Monoclinic C3H6CrN2O6 from first principles

C3H6CrN2O6 was built from C3H6MoN2O6 (P21/m) by replacing Mo by Cr.

The geometry is from r2SCAN+rVV10 (our DFT code, 500 eV cutoff) under symmetry constraints. Single-point runs followed with G0W0@r2SCAN (VASP). Values from rVV10 (our DFT code) follow a separate relaxation.

Computing times, on virtual CPUs of a shared AMD EPYC server
Method | k-points | One run
r2SCAN+rVV10 (our DFT code) | 3×3×3 | 35 s on 2 CPUs
r2SCAN+rVV10 (VASP) | 3×3×3 | not given
rVV10 (our DFT code) | 3×3×3 | 51 s on 1 CPU
r2SCAN (our DFT code) | 3×3×3 | 55 s on 2 CPUs
MS1 (VASP) | 3×3×3 | not given
DD-RSH-CAM (our DFT code) | 2×2×2 | 1.8 min on 1 CPU
HSE06 (our DFT code) | 3×3×3 | 84 s on 2 CPUs
G0W0@r2SCAN (VASP) | 2×2×2 | not given
G0W0+BSE (VASP) | 3×3×3 | not given
One run is the wall time to compute the 36-atom cell from scratch, at fixed geometry with those k-points, plus any analysis of its bands, orbitals and charges, which differs between methods. One run of DD-RSH-CAM (our DFT code) leaves out the run for its permittivity. Semilocal runs correct the energies, forces and stresses of HSE06 (our DFT code) for a coarse k-mesh, and a single run's time leaves them out. The time of a method with +BSE in its name includes its semilocal bands and screening, but not the run whose gap it borrows.

The G0W0@r2SCAN gap is rough, as its basis and k-mesh aren't fully converged. The properties listed below are for a state with no moment on Cr. The formation energy's elemental references include diamond-cubic C.

Property | r2SCAN+rVV10 | G0W0@r2SCAN | rVV10
Band gap (eV) | 1.55 | 3.98 | 1.25
Formation energy (eV/atom) | −0.503 | n/a | −0.539
Volume per atom (Å³) | 9.93 | n/a | 10.19
Highest TO phonon at Γ (cm⁻¹) | n/a | n/a | 3486

In r2SCAN+rVV10 the gap is nearly direct; the valence edge is mainly O p; the conduction edge is mainly Cr d and O p. Excitons were added by the Bethe-Salpeter equation (G0W0+BSE, in VASP), on r2SCAN bands moved rigidly to the gap of G0W0@r2SCAN. In tests, such excitons' binding energies lay 10 to 90% above those of published calculations. The ions are held still. In a polar crystal their screening weakens the real binding, at times severalfold if it is well under 1 eV. In G0W0+BSE, the lowest direct exciton's binding energy is 2.77 eV. The binding energy counts from the smallest direct gap, and that exciton is dark or weak.

At 0 K, rVV10 finds it unstable, with imaginary vibration at the zone centre (down to 31i cm⁻¹).

Monoclinic, P21/m (No. 11), with a = 7.486 Å, b = 6.347 Å, c = 8.143 Å, β = 112.5°
H 4f (0.597, 0.128, 0.416), 2e (0.043, 3/4, 0.159), 2e (0.042, 1/4, 0.569), 2e (0.442, 1/4, 0.700), 2e (0.546, 1/4, 0.060)
C 2e (0.148, 1/4, 0.703), 2e (0.348, 1/4, 0.771), 2e (0.595, 3/4, 0.044)
N 2e (0.247, 1/4, 0.996), 2e (0.093, 1/4, 0.841)
O 2e (0.983, 1/4, 0.128), 4f (0.267, 0.529, 0.243), 4f (0.244, 0.042, 0.397), 2e (0.540, 1/4, 0.343)
Cr 2e (0.207, 1/4, 0.230)